Computed properties of HfSeH2 (R3m)

This crystal was modelled from HfSH2 (R3m) by replacing S by Se.

Quantum ESPRESSO relaxed the cell in PBEsol, with GBRV 1.5 ultrasoft PBEsol pseudopotentials, cutoffs of 45 Ry for the orbitals and 360 Ry for the density, and Gaussian smearing of 0.02 eV. A copy was also relaxed with the hybrid HSE06 (VASP) and the machine-learned potential PET-OMAD-S.

Computing times, on virtual CPUs of a shared Intel Xeon server
Method | k-points | One run
PBEsol (Quantum ESPRESSO) | 11×11×11 | 90 s on 1 CPU
r2SCAN (VASP) | 11×11×11 | not given
TM (VASP) | 11×11×11 | not given
HSE12s (VASP) | 5×5×5 | not given
HSE06 (VASP) | 5×5×5 | not given
RPA@r2SCAN (VASP) | n/a | not given
PET-OMAD-S | n/a | under 1 s on 1 CPU
One run is the wall time to compute the 4-atom cell from scratch, at fixed geometry with those k-points, plus any analysis of its bands, orbitals and charges, which differs between methods. Semilocal runs correct the energies, forces and stresses of HSE12s (VASP) and HSE06 (VASP) for a coarse k-mesh, and a single run's time leaves them out. The RPA's time for a cell covers about twenty starts of its program, on the primitive cell and several k-meshes, which count as one run.

The HSE06 k-mesh is coarse, which can put its gap about 0.05 eV off.

The crystal is trigonal (R3m). Its primitive cell in extended XYZ format, in Å:
4
Lattice="-1.726 2.9896 0 1.726 2.9896 0 -1.726 -0.9965 -4.5372" pbc="T T T"
H -1.726 2.99 -4.191
H -1.726 0.997 -3.732
Se 0 1.993 -1.757
Hf 0 1.993 -4.504

At 0 K, PBEsol finds no imaginary vibration at the zone centre. The RPA's numerical error is about 5 meV per atom in a crystal with a clear gap and 15 in one without, or at times three times that, so it doesn't resolve smaller differences. In RPA@r2SCAN (VASP), at the PBEsol geometry and so with some strain energy, this crystal's formation energy from the elements is −0.811 eV/atom.

Property | Method and value
Band gap (eV) | PBEsol gives 0.44, HSE06 gives 1.11
Formation energy (eV/atom) | PBEsol gives −0.865, HSE06 gives −0.878, PET-OMAD-S gives −0.831
Volume per atom (Å³) | PBEsol gives 11.71, HSE06 gives 11.75, PET-OMAD-S gives 11.59
Bulk modulus (GPa) | PBEsol gives 115, PET-OMAD-S gives 124
Harmonic-mean electron mass (m_e) | PBEsol gives 0.291, HSE06 gives 0.302

In PBEsol the gap is indirect; the conduction edge is mainly Hf d. In VASP, PBEsol gives a band gap of 0.32 eV. Local-orbital LDA in the program SIESTA disagrees on the band gap, giving 0.07 eV. LDA in the program GPAW disagrees on the band gap, giving 0.16 eV.